Crystal record: NaLaZr2O6 (Pmn21)

NaLaZr2O6 was built from NaLaTi2O6 (R3; itself a constructed crystal) by replacing Ti by Zr, then relaxing it anew from a structure of space group Pmn21.

Method
The geometry is from HSE06 (VASP, 520 eV cutoff) under symmetry constraints. Values from r2SCAN (VASP) and the machine-learned potential MACE-MPA-0 follow a separate relaxation.

Computing times, on virtual CPUs of a shared Intel Xeon server
Method | k-points | One run
HSE06 (VASP) | 2×3×3 | 21 min on 16 CPUs
r2SCAN (VASP) | 3×4×4 | 5.5 min on 4 CPUs
HSE06+BSE (VASP) | 2×3×3 | 18 min on 16 CPUs
MACE-MPA-0 | n/a | under 1 s on 1 CPU
One run is the wall time to compute the 20-atom cell from scratch, at fixed geometry with those k-points, plus any analysis of its bands, orbitals and charges, which differs between methods. Semilocal runs correct the energies, forces and stresses of HSE06 (VASP) for a coarse k-mesh, and a single run's time leaves them out. The time of a method with +BSE in its name includes its semilocal bands and screening, but not the run whose gap it borrows.

The HSE06 k-mesh is coarse, which can put its gap about 0.05 eV off.

Properties
Band gap (eV): HSE06 gives 5.39, r2SCAN gives 4.23
Formation energy (eV/atom): HSE06 gives −3.376, r2SCAN gives −3.528, MACE-MPA-0 gives −3.307
Volume per atom (Å³): HSE06 gives 13.38, r2SCAN gives 13.45, MACE-MPA-0 gives 13.85
Bulk modulus (GPa): MACE-MPA-0 gives 138

In HSE06 the gap is nearly direct; the conduction edge is mainly Zr d. Excitons were added by the Bethe-Salpeter equation (HSE06+BSE, in VASP), on PBEsol bands moved rigidly to the gap of HSE06. The equation's k-mesh and limited bands can put its refractive index 5% off, or 10% near the absorption edge. HSE06's gap is often 1 to 3 eV too narrow in a wide-gap crystal, and about 1 eV in a thin film, which puts the excitons too low by as much, and an index up to 15% too high. In HSE06+BSE, the mean refractive index at 589 nm is 2.21.

Stability
At 0 K, MACE-MPA-0 finds no imaginary vibration in a supercell of 80 atoms.

Structure
The crystal is orthorhombic (Pmn21). Its primitive cell in fractional coordinates:
a, b, c = 8.109, 5.823, 5.666 Å; α, β, γ = 90°, 90°, 90°
O 0 0.72 0.4176
O 0.5 0.28 0.9176
O 0 0.2263 0.0955
O 0.5 0.7737 0.5955
O 0.199 0.0531 0.6915
O 0.301 0.9469 0.1915
O 0.801 0.0531 0.6915
O 0.699 0.9469 0.1915
O 0.2077 0.5331 0.7782
O 0.2923 0.4669 0.2782
O 0.7923 0.5331 0.7782
O 0.7077 0.4669 0.2782
Na 0 0.7636 0.995
Na 0.5 0.2364 0.495
Zr 0.2492 0.76 0.4985
Zr 0.2508 0.24 0.9985
Zr 0.7508 0.76 0.4985
Zr 0.7492 0.24 0.9985
La 0 0.3051 0.509
La 0.5 0.6949 0.009